Relaxed structures: Ge3Si3N8

In Ge3Si3N8, one N atom in 16 (next to 3 Ge and 1 Si) was replaced by C, O or S. All runs used one cell of 28 atoms, in which the atoms and the lattice relaxed.

Ge3Si3N8 (R-3m), relaxed in PBE (VASP):
{"group": "R-3m", "cell": {"a": 5.694, "c": 13.943}, "sites": [["Ge", "9e", 0, 0.5, 0], ["N", "6c", 0, 0, 0.2545], ["N", "18h", 0.0158, 0.5079, 0.2477], ["Si", "3b", 0, 0, 0.5], ["Si", "6c", 0, 0, 0.1264]]}

C substituting for N (next to 3 Ge and 1 Si) in Ge3Si3N8 (R-3m), 1 in 16, spin-polarized, relaxed in PBE (VASP):
28
Lattice="-5.6944 0 0 -2.8472 4.9315 0 2.8472 1.6438 -9.3926" pbc="T T T"
C 0 3.288 -8.275
N -2.847 3.363 -8.175
N -4.205 5.716 -8.175
N -1.489 5.716 -8.175
Si -2.847 1.644 -7.592
Si -2.847 4.932 -7.034
Si 0 3.288 -6.425
N 0 1.557 -5.878
N -4.195 4.153 -5.878
N -1.499 4.153 -5.878
N -2.847 1.644 -5.796
Ge -2.847 3.292 -4.69
Ge -4.267 5.751 -4.69
Ge -1.427 5.751 -4.69
N -2.847 4.932 -3.591
N -4.204 2.427 -3.491
N -1.49 2.427 -3.491
N -5.694 5.008 -3.491
Si -5.694 3.288 -2.922
Si -2.847 1.644 -2.359
Si -2.847 4.932 -1.813
N -4.213 0.855 -1.242
N -1.481 0.855 -1.242
N -2.847 3.221 -1.242
N -5.694 3.288 -1.105
Ge -2.847 0.01 -0.023
Ge -4.262 2.461 -0.023
Ge -1.432 2.461 -0.023

O substituting for N (next to 3 Ge and 1 Si) in Ge3Si3N8 (R-3m), 1 in 16, relaxed in PBE (VASP):
28
Lattice="-5.7105 0 0 -2.8552 4.9454 0 2.8552 1.6485 -9.3365" pbc="T T T"
O 0 3.297 -8.107
N -2.855 3.375 -8.145
N -4.215 5.731 -8.145
N -1.495 5.731 -8.145
Si -2.855 1.648 -7.562
Si -2.855 4.945 -7.002
Si 0 3.297 -6.366
N 0 1.572 -5.869
N -4.217 4.159 -5.869
N -1.494 4.159 -5.869
N -2.855 1.648 -5.783
Ge -4.282 0.825 -4.668
Ge -1.429 0.825 -4.668
Ge -2.855 3.296 -4.668
N -4.215 2.433 -3.464
N -1.496 2.433 -3.464
N -2.855 4.945 -3.544
N -5.71 5.024 -3.464
Si -5.71 3.297 -2.932
Si -2.855 1.648 -2.354
Si -2.855 4.945 -1.77
N -4.206 0.869 -1.182
N -1.505 0.869 -1.182
N -2.855 3.208 -1.182
N -5.71 3.297 -1.148
Ge -7.102 2.494 -0.051
Ge -4.319 2.494 -0.051
Ge -5.71 4.904 -0.051

S substituting for N (next to 3 Ge and 1 Si) in Ge3Si3N8 (R-3m), 1 in 16, spin-polarized, relaxed in PBE (VASP):
28
Lattice="-5.7721 0 0 -2.8861 4.9988 0 2.8861 1.6663 -9.5082" pbc="T T T"
N -2.886 3.424 -8.317
N -4.25 5.786 -8.317
N -1.522 5.786 -8.317
S 0 3.333 -8.21
Si -2.886 1.666 -7.717
Si -2.886 4.999 -7.178
Si 0 3.333 -6.096
N 0 1.558 -5.896
N -2.886 1.666 -5.895
N -4.236 4.22 -5.896
N -1.537 4.22 -5.896
Ge -1.438 0.83 -4.737
Ge 1.438 0.83 -4.737
Ge -2.886 3.338 -4.737
N -2.886 4.999 -3.605
N -4.255 2.456 -3.542
N -1.518 2.456 -3.542
N -5.772 5.085 -3.542
Si -5.772 3.333 -3.036
Si -2.886 1.666 -2.407
Si -2.886 4.999 -1.845
N -4.263 0.871 -1.262
N -1.509 0.871 -1.262
N -2.886 3.257 -1.262
N -5.772 3.333 -1.229
Ge -7.158 2.533 -0.124
Ge -4.386 2.533 -0.124
Ge -5.772 4.933 -0.124
